Relaxed structures: Y3NiAl3Ge2

In Y3NiAl3Ge2, every Ni atom was replaced by Cu or Rh. Each began in the structure of Y3NiAl3Ge2, and the atoms and the lattice relaxed within its symmetry.

Y3NiAl3Ge2 (P-62m), relaxed in AM05 (VASP):
{"group": "P-62m", "cell": {"a": 6.871, "c": 4.133}, "sites": [["Al", "3g", 0, 0.7711, 0.5], ["Ge", "2d", "1/3", "2/3", 0.5], ["Ni", "1a", 0, 0, 0], ["Y", "3f", 0, 0.4047, 0]]}

Y3NiAl3Ge2 (P-62m), relaxed in MS2 (GPAW):
{"group": "P-62m", "cell": {"a": 6.912, "c": 4.146}, "sites": [["Al", "3g", 0, 0.7717, 0.5], ["Ge", "2d", "1/3", "2/3", 0.5], ["Ni", "1a", 0, 0, 0], ["Y", "3f", 0, 0.4038, 0]]}

Y3CuAl3Ge2 (P-62m), relaxed in AM05 (VASP):
{"group": "P-62m", "cell": {"a": 6.939, "c": 4.128}, "sites": [["Al", "3g", 0, 0.7674, 0.5], ["Cu", "1a", 0, 0, 0], ["Ge", "2d", "1/3", "2/3", 0.5], ["Y", "3f", 0, 0.4039, 0]]}

Y3CuAl3Ge2 (P-62m), relaxed in GAM (VASP):
{"group": "P-62m", "cell": {"a": 6.914, "c": 4.202}, "sites": [["Al", "3g", 0, 0.7655, 0.5], ["Cu", "1a", 0, 0, 0], ["Ge", "2d", "1/3", "2/3", 0.5], ["Y", "3f", 0, 0.4099, 0]]}

Y3CuAl3Ge2 (P-62m), relaxed in MS2 (GPAW):
{"group": "P-62m", "cell": {"a": 6.977, "c": 4.148}, "sites": [["Al", "3g", 0, 0.7686, 0.5], ["Cu", "1a", 0, 0, 0], ["Ge", "2d", "1/3", "2/3", 0.5], ["Y", "3f", 0, 0.4033, 0]]}

Y3RhAl3Ge2 (P-62m), relaxed in AM05 (VASP):
{"group": "P-62m", "cell": {"a": 6.893, "c": 4.192}, "sites": [["Al", "3g", 0, 0.7695, 0.5], ["Ge", "2d", "1/3", "2/3", 0.5], ["Rh", "1a", 0, 0, 0], ["Y", "3f", 0, 0.4135, 0]]}

Y3RhAl3Ge2 (P-62m), relaxed in GAM (VASP):
{"group": "P-62m", "cell": {"a": 6.875, "c": 4.269}, "sites": [["Al", "3g", 0, 0.7685, 0.5], ["Ge", "2d", "1/3", "2/3", 0.5], ["Rh", "1a", 0, 0, 0], ["Y", "3f", 0, 0.4202, 0]]}

Y3RhAl3Ge2 (P-62m), relaxed in MS2 (GPAW):
{"group": "P-62m", "cell": {"a": 6.932, "c": 4.216}, "sites": [["Al", "3g", 0, 0.7692, 0.5], ["Ge", "2d", "1/3", "2/3", 0.5], ["Rh", "1a", 0, 0, 0], ["Y", "3f", 0, 0.4134, 0]]}
